Relaxed structures: TiPo

In TiPo, one Ti atom in 18 was replaced by Mn or Zr. All runs used one cell of 36 atoms, in which the atoms and the lattice relaxed.

TiPo (P63/mmc), relaxed in PBEsol:
{"group": "P6_3/mmc", "cell": {"a": 3.723, "c": 7.513}, "sites": [["Po", "2c", "1/3", "2/3", 0.25], ["Ti", "2a", 0, 0, 0]]}

Mn substituting for Ti in TiPo (P63/mmc), 1 in 18, spin-polarized, relaxed in PBEsol:
{"group": "R-3m", "cell": {"a": 11.634, "c": 21.298}, "sites": [["Mn", "3a", 0, 0, 0], ["Po", "18h", 0.0972, 0.5486, 0.5992], ["Po", "18h", 0.1027, 0.2054, 0.2415], ["Po", "18h", 0.1029, 0.5515, 0.2446], ["Ti", "3b", 0, 0, 0.5], ["Ti", "6c", 0, 0, 0.146], ["Ti", "6c", 0, 0, 0.3414], ["Ti", "18f", 0, 0.3734, 0], ["Ti", "18g", 0, 0.3673, 0.5]]}

Zr substituting for Ti in TiPo (P63/mmc), 1 in 18, relaxed in PBEsol:
{"group": "R-3m", "cell": {"a": 11.207, "c": 22.602}, "sites": [["Po", "18h", 0.1055, 0.5528, 0.919], ["Po", "18h", 0.1089, 0.5545, 0.5765], ["Po", "18h", 0.1098, 0.2195, 0.5864], ["Ti", "3b", 0, 0, 0.5], ["Ti", "6c", 0, 0, 0.1705], ["Ti", "6c", 0, 0, 0.3304], ["Ti", "18f", 0, 0.317, 0], ["Ti", "18g", 0, 0.3179, 0.5], ["Zr", "3a", 0, 0, 0]]}

Zr substituting for Ti in TiPo (P63/mmc), 1 in 18, relaxed in r2SCAN (doubtful: it relaxed to a cell whose proportions differ from the given one's by over 8%):
{"group": "R-3m", "cell": {"a": 11.853, "c": 21.762}, "sites": [["Po", "18h", 0.0894, 0.5447, 0.923], ["Po", "18h", 0.1075, 0.215, 0.5962], ["Po", "18h", 0.1092, 0.2184, 0.8957], ["Ti", "3b", 0, 0, 0.5], ["Ti", "6c", 0, 0, 0.1908], ["Ti", "6c", 0, 0, 0.3134], ["Ti", "18f", 0, 0.2704, 0], ["Ti", "18g", 0, 0.2877, 0.5], ["Zr", "3a", 0, 0, 0]]}
